Crystal record: Mg5ZnGa4 (P4/mmm)

The starting structure is a calculated one from the Alexandria database (agm003644432).

Our DFT code relaxed the cell in r2SCAN, with our DFT code's soft PAW datasets, plane waves to 500 eV, Gaussian smearing of 0.1 eV. A copy was also relaxed with PBEsol (our DFT code).

Computing times, on virtual CPUs of a shared AMD EPYC server
Method | k-points | One run
r2SCAN (our DFT code) | 10×10×2 | 45 s on 1 CPU
r2SCAN (GPAW) | 10×10×2 | not given
PBEsol (our DFT code) | 10×10×2 | 44 s on 1 CPU
rMS-RPBEl (VASP) | 10×10×2 | not given
r2SCAN+SOC (our DFT code) | 10×10×2 | 69 s on 2 CPUs
HSE06 (our DFT code) | 10×10×2 | 62 s on 6 CPUs
HISS (our DFT code) | 10×10×2 | 51 s on 6 CPUs
One run is the wall time to compute the 10-atom cell from scratch, at fixed geometry with those k-points, plus any analysis of its bands, orbitals and charges, which differs between methods.

The density of states is a broadened average over interpolated bands, and can be 20% or more from the value at the Fermi level itself.

The crystal is tetragonal (P4/mmm). Its primitive cell in POSCAR format:
Mg5ZnGa4
1.0
3.2879 0 0
0 3.2879 0
0 0 16.9922
Mg Zn Ga
5 1 4
Direct
0 0 0
0 0 0.2019
0 0 0.7981
0 0 0.404
0 0 0.596
0.5 0.5 0.5
0.5 0.5 0.1017
0.5 0.5 0.8983
0.5 0.5 0.3027
0.5 0.5 0.6973

Formation energy (eV/atom): r2SCAN gives −0.101, PBEsol gives −0.114
Volume per atom (Å³): r2SCAN gives 18.37, PBEsol gives 18.38
Bulk modulus (GPa): PBEsol gives 51
Density of states at E_F (states/eV per atom): r2SCAN gives 0.31, PBEsol gives 0.35
Highest phonon at Γ (cm⁻¹): PBEsol gives 228

It has no band gap in r2SCAN. It has none in HSE06 or HISS either. The machine-learned potential SevenNet-0 has no result, as it relaxes the parent to another structure.